Relaxed structures: ZrCo2Ni4

The outermost plane of Ni on both faces of a (101) film of ZrCo2Ni4 was replaced by Pd, Pt or Au. The film has 21 atoms in its cell. They relaxed, at the in-plane lattice that an earlier step gave it.

A (101) film of ZrCo2Ni4, about 11 Å thick (on the ordered crystal's own axes), spin-polarized, relaxed in PBEsol:
21
Lattice="4.8216 0 0 -1.1012 4.6941 0 0 0 22.5284" pbc="T T F"
Ni 0.3 1.257 6.543
Ni 2.565 4.115 6.543
Co 0.228 3.641 6.728
Zr 2.606 1.756 7.658
Co -0.896 4.532 8.498
Ni 0.059 2.276 8.717
Ni 1.518 4.117 8.717
Ni 1.52 1.12 10.147
Ni 2.977 2.959 10.147
Co 3.937 0.701 10.359
Zr 0.417 3.491 11.264
Co 2.819 1.587 12.169
Ni 0.415 1.168 12.382
Ni 2.678 4.023 12.382
Ni 1.876 0.012 13.812
Ni 4.137 2.865 13.812
Co 1.73 2.45 14.031
Zr 4.15 0.532 14.871
Co 0.606 3.341 15.801
Ni 1.635 1.031 15.985
Ni 3.09 2.867 15.985

A (101) film of ZrCo2Ni4, about 11 Å thick (on the ordered crystal's own axes), spin-polarized, relaxed in r2SCAN:
21
Lattice="4.8216 0 0 -1.1012 4.6941 0 0 0 22.5284" pbc="T T F"
Ni 0.274 1.282 6.469
Ni 2.535 4.134 6.469
Co 0.204 3.66 6.649
Zr 2.579 1.777 7.598
Co -0.917 4.548 8.462
Ni 0.042 2.282 8.665
Ni 1.508 4.132 8.665
Ni 1.508 1.126 10.124
Ni 2.968 2.969 10.124
Co 3.928 0.708 10.347
Zr 0.417 3.491 11.264
Co 2.829 1.58 12.181
Ni 0.427 1.162 12.405
Ni 2.687 4.014 12.405
Ni 1.893 0.006 13.863
Ni 4.147 2.85 13.863
Co 1.75 2.434 14.066
Zr 4.177 0.511 14.93
Co 0.629 3.323 15.879
Ni 1.66 1.006 16.059
Ni 3.12 2.848 16.059

A (101) film of ZrCo2Ni4, about 11 Å thick (on the ordered crystal's own axes), with Pd for the outermost Ni, spin-polarized, relaxed in PBEsol:
21
Lattice="4.8216 0 0 -1.1012 4.6941 0 0 0 22.4415" pbc="T T F"
Pd 0.394 1.352 6.247
Pd 2.494 4.001 6.247
Co 0.146 3.706 6.689
Zr 2.652 1.719 7.644
Co -0.918 4.549 8.456
Ni 0.064 2.29 8.684
Ni 1.506 4.109 8.684
Ni 1.519 1.119 10.099
Ni 2.978 2.96 10.099
Co 3.935 0.703 10.317
Zr 0.417 3.491 11.221
Co 2.821 1.585 12.124
Ni 0.416 1.169 12.343
Ni 2.677 4.022 12.343
Ni -0.672 2.874 13.757
Ni 0.769 4.692 13.757
Co 1.751 2.433 13.985
Zr 4.104 0.569 14.797
Co 0.687 3.276 15.753
Pd 1.54 0.936 16.195
Pd 3.161 2.981 16.195

A (101) film of ZrCo2Ni4, about 11 Å thick (on the ordered crystal's own axes), with Pd for the outermost Ni, spin-polarized, relaxed in r2SCAN:
21
Lattice="4.8216 0 0 -1.1012 4.6941 0 0 0 22.4415" pbc="T T F"
Pd 0.404 1.367 6.125
Pd 2.481 3.988 6.125
Co 0.131 3.718 6.623
Zr 2.622 1.743 7.58
Co -0.934 4.562 8.436
Ni 0.05 2.294 8.629
Ni 1.498 4.122 8.629
Ni 1.506 1.127 10.076
Ni 2.967 2.971 10.076
Co 3.926 0.709 10.31
Zr 0.417 3.491 11.221
Co 2.83 1.579 12.131
Ni 0.429 1.161 12.366
Ni 2.688 4.011 12.366
Ni -0.665 2.86 13.813
Ni 0.784 4.688 13.813
Co 1.768 2.42 14.005
Zr 4.134 0.545 14.862
Co 0.703 3.265 15.818
Pd 1.531 0.921 16.317
Pd 3.174 2.994 16.317

A (101) film of ZrCo2Ni4, about 11 Å thick (on the ordered crystal's own axes), with Pt for the outermost Ni, spin-polarized, relaxed in PBEsol:
21
Lattice="4.8216 0 0 -1.1012 4.6941 0 0 0 22.4415" pbc="T T F"
Pt 0.367 1.359 6.283
Pt 2.481 4.027 6.283
Co 0.138 3.712 6.625
Zr 2.662 1.712 7.6
Co -0.908 4.541 8.46
Ni 0.062 2.294 8.698
Ni 1.501 4.109 8.698
Ni 1.522 1.118 10.1
Ni 2.979 2.957 10.1
Co 3.936 0.702 10.319
Zr 0.417 3.491 11.221
Co 2.821 1.586 12.123
Ni 0.412 1.17 12.342
Ni 2.676 4.025 12.342
Ni -0.668 2.873 13.743
Ni 0.771 4.688 13.743
Co 1.742 2.441 13.982
Zr 4.094 0.576 14.842
Co 0.695 3.27 15.816
Pt 1.568 0.929 16.158
Pt 3.174 2.955 16.158

A (101) film of ZrCo2Ni4, about 11 Å thick (on the ordered crystal's own axes), with Pt for the outermost Ni, spin-polarized, relaxed in r2SCAN (doubtful):
21
Lattice="4.8216 0 0 -1.1012 4.6941 0 0 0 22.4415" pbc="T T F"
Pt 0.378 1.369 6.177
Pt 2.474 4.013 6.177
Co 0.128 3.72 6.567
Zr 2.66 1.713 7.529
Co -0.942 4.568 8.411
Ni 0.049 2.303 8.66
Ni 1.489 4.12 8.66
Ni 1.512 1.126 10.089
Ni 2.97 2.965 10.089
Co 3.929 0.707 10.304
Zr 0.417 3.491 11.221
Co 2.827 1.581 12.138
Ni 0.423 1.162 12.353
Ni 2.686 4.017 12.353
Ni -0.656 2.862 13.781
Ni 0.785 4.679 13.781
Co 1.776 2.414 14.03
Zr 4.096 0.575 14.912
Co 0.705 3.262 15.874
Pt 1.557 0.919 16.265
Pt 3.182 2.969 16.265

A (101) film of ZrCo2Ni4, about 11 Å thick (on the ordered crystal's own axes), with Au for the outermost Ni, spin-polarized, relaxed in PBEsol:
21
Lattice="4.8216 0 0 -1.1012 4.6941 0 0 0 22.4415" pbc="T T F"
Au 0.373 1.405 6.069
Au 2.438 4.01 6.069
Co 0.084 3.755 6.669
Zr 2.65 1.721 7.69
Co -0.884 4.522 8.507
Ni 0.079 2.278 8.673
Ni 1.52 4.097 8.673
Ni 1.52 1.122 10.102
Ni 2.975 2.958 10.102
Co 3.933 0.704 10.312
Zr 0.417 3.491 11.221
Co 2.824 1.583 12.129
Ni 0.415 1.166 12.339
Ni 2.68 4.024 12.339
Ni 1.856 0.01 13.768
Ni 4.135 2.885 13.768
Co 1.718 2.46 13.935
Zr 4.107 0.567 14.752
Co 0.75 3.227 15.772
Au 1.561 0.883 16.373
Au 3.217 2.972 16.373
